Ge2AlTaO6 (Fm-3m)

This crystal was built from Mg2AlTaO6 (Fm-3m; itself made from Sr2AlTaO6 by substitution) by replacing Mg by Ge.

We optimised the atoms and lattice with plane-wave PBEsol in VASP, keeping the symmetry. We then ran the hybrid HSE06@PBE (GPAW) and r2SCAN (GPAW) on the result. For comparison we relaxed it with the machine-learned potential MACE-MPA-0.

Computing times, on virtual CPUs of a shared server
Method | k-points | One run
PBEsol (VASP) | 6×6×6 | not given
r2SCAN (GPAW) | 6×6×6 | 3.3 min on 2 CPUs
HSE06@PBE (GPAW) | 3×3×3 | 68 s on 2 CPUs
MACE-MPA-0 | n/a | under 1 s on 1 CPU
One run is the wall time to compute the 10-atom cell from scratch, at fixed geometry with those k-points, plus any analysis of its bands, orbitals and charges, which differs between methods.

A machine-learned potential finds that this structure, once disturbed, distorts and gains at least 192 meV per atom.

The crystal is cubic (Fm-3m). Its primitive cell in POSCAR format:
Ge2AlTaO6
1.0
0 3.8272 3.8272
3.8272 0 3.8272
3.8272 3.8272 0
O Ge Al Ta
6 2 1 1
Direct
0.7436 0.2564 0.2564
0.2564 0.7436 0.7436
0.2564 0.7436 0.2564
0.7436 0.2564 0.7436
0.2564 0.2564 0.7436
0.7436 0.7436 0.2564
0.25 0.25 0.25
0.75 0.75 0.75
0.5 0.5 0.5
0 0 0

Ta has 6 O at 1.96 Å; Al has 6 O at 1.86 Å.

Property | Method and value
Band gap (eV) | PBEsol gives 1.99, HSE06@PBE gives 3.20, r2SCAN gives 2.39
Formation energy (eV/atom) | PBEsol gives −2.034
Volume per atom (Å³) | PBEsol gives 11.21, MACE-MPA-0 gives 11.61
Harmonic-mean electron mass (m_e) | PBEsol gives 0.273

In PBEsol the gap is direct; the valence edge is mainly O p and Ge s; the conduction edge is mainly Ge p.

At 0 K, MACE-MPA-0 finds it unstable, with imaginary vibration at the zone centre (down to 234i cm⁻¹).